Relaxed structures: Au2Ni3Sn2

A uniaxial stress strained Au2Ni3Sn2 along [010]. Positive strain is tensile. Indices refer to the conventional cell of the ordered crystal (Cm). The atoms and the rest of the lattice relaxed, so that the only stress is the imposed one.

Au2Ni3Sn2 (Cm), -0.8% uniaxial strain along [010], relaxed in PBE (VASP):
{"group": "Cm", "cell": {"a": 11.761, "b": 4.04, "c": 5.352, "beta": 111.05}, "sites": [["Au", "2a", 0.0645, 0.5, 0.3552], ["Au", "2a", 0.1618, 0, 0.7751], ["Ni", "2a", 0.0039, 0, 0.0331], ["Ni", "2a", 0.22, 0, 0.3258], ["Ni", "2a", 0.295, 0.5, 0.6403], ["Sn", "2a", 0.3097, 0.5, 0.1466], ["Sn", "2a", 0.4452, 0, 0.724]]}

Au2Ni3Sn2 (Cm), -1.6% uniaxial strain along [010], relaxed in PBE (VASP):
{"group": "Cm", "cell": {"a": 11.792, "b": 4.008, "c": 5.371, "beta": 110.97}, "sites": [["Au", "2a", 0.0647, 0.5, 0.3561], ["Au", "2a", 0.1616, 0, 0.7761], ["Ni", "2a", 0.0038, 0, 0.0328], ["Ni", "2a", 0.2195, 0, 0.3256], ["Ni", "2a", 0.2948, 0.5, 0.6406], ["Sn", "2a", 0.3103, 0.5, 0.1468], ["Sn", "2a", 0.4453, 0, 0.7221]]}

Au2Ni3Sn2 (Cm), -2.4% uniaxial strain along [010], relaxed in PBE (VASP):
{"group": "Cm", "cell": {"a": 11.822, "b": 3.975, "c": 5.391, "beta": 110.9}, "sites": [["Au", "2a", 0.0649, 0.5, 0.357], ["Au", "2a", 0.1615, 0, 0.7771], ["Ni", "2a", 0.0037, 0, 0.0325], ["Ni", "2a", 0.2191, 0, 0.3254], ["Ni", "2a", 0.2945, 0.5, 0.6409], ["Sn", "2a", 0.311, 0.5, 0.1469], ["Sn", "2a", 0.4453, 0, 0.7202]]}

Au2Ni3Sn2 (Cm), -2.4% uniaxial strain along [010], other dimensions held, relaxed in PBE (VASP):
{"group": "Cm", "cell": {"a": 11.724, "b": 3.975, "c": 5.336, "beta": 111.14}, "sites": [["Au", "2a", 0.0638, 0.5, 0.3555], ["Au", "2a", 0.1612, 0, 0.7758], ["Ni", "2a", 0.004, 0, 0.0325], ["Ni", "2a", 0.2197, 0, 0.3255], ["Ni", "2a", 0.2945, 0.5, 0.6411], ["Sn", "2a", 0.3113, 0.5, 0.1482], ["Sn", "2a", 0.4455, 0, 0.7214]]}
